Computed properties of Co3Zn2Ge2 (R-3m)

The starting structure is a calculated one from the Alexandria database (agm005557778).

Method
r2SCAN: meta-GGA DFT (our DFT code), gave the structure
HSE06: hybrid DFT (our DFT code), at the r2SCAN geometry
PBEsol: plane-wave DFT (our DFT code), relaxed for itself
MACE-MPA-0: machine-learned potential, relaxed for itself

Computing times, on virtual CPUs of a shared AMD EPYC server
Method | k-points | One run
r2SCAN (our DFT code) | 11×11×11 | 78 s on 1 CPU
r2SCAN (VASP) | 11×11×11 | not given
PBEsol (our DFT code) | 11×11×11 | 49 s on 1 CPU
TASK (VASP) | 11×11×11 | not given
r2SCAN (our DFT code, second run) | 11×11×11 | 44 s on 1 CPU
HSE06 (our DFT code) | 10×10×10 | 46 s on 12 CPUs
MACE-MPA-0 | n/a | under 1 s on 1 CPU
PBEsol+DMFT (w2dynamics) | 10×10×10 | not given
One run is the wall time to compute the 7-atom cell from scratch, at fixed geometry with those k-points, plus any analysis of its bands, orbitals and charges, which differs between methods. DMFT's k-points and times are for primitive cells, which can have fewer atoms, and one run covers its bands and all the iterations of its loop.

The properties listed below are for a state with no moment on Co. HSE06 tends to make a metal's bands too wide and its moments too large, so a GGA is often nearer to measurement. The density of states is a broadened average over interpolated bands, and can be 20% or more from the value at the Fermi level itself.

Structure
data_Co3Zn2Ge2
_symmetry_space_group_name_H-M 'R-3m'
_symmetry_Int_Tables_number 166
_cell_length_a 3.97
_cell_length_b 3.97
_cell_length_c 19.384
_cell_angle_alpha 90
_cell_angle_beta 90
_cell_angle_gamma 120
loop_
_atom_site_label
_atom_site_fract_x
_atom_site_fract_y
_atom_site_fract_z
Co1 0 0 0
Co2 0 0 0.263
Zn1 0 0 0.1338
Ge1 0 0 0.3883

Stability
At 0 K, PBEsol finds no imaginary vibration at the zone centre.

Properties
Property | Method and value
Formation energy (eV/atom) | r2SCAN gives −0.027, PBEsol gives −0.196, MACE-MPA-0 gives −0.158
Volume per atom (Å³) | r2SCAN gives 12.60, PBEsol gives 12.49, MACE-MPA-0 gives 13.11
Bulk modulus (GPa) | PBEsol gives 165, MACE-MPA-0 gives 161
Density of states at E_F (states/eV per atom) | r2SCAN gives 0.63, HSE06 gives 0.39, PBEsol gives 0.67
Shear modulus (GPa) | PBEsol gives 71, MACE-MPA-0 gives 65
Debye temperature from elasticity (K) | PBEsol gives 414, MACE-MPA-0 gives 397
Highest phonon at Γ (cm⁻¹) | PBEsol gives 301, MACE-MPA-0 gives 264

It has no band gap in r2SCAN, and the states at the Fermi level are mainly Co d. It has none in HSE06 either. Dynamical mean-field theory (PBEsol+DMFT in w2dynamics; U = 7.3 eV and J = 0.88 eV on Co d) describes the paramagnet at 600 K. Such results depend on U and J. The paramagnet is a Fermi liquid. It has a mass enhancement of 1.4 and no large unscreened d moment.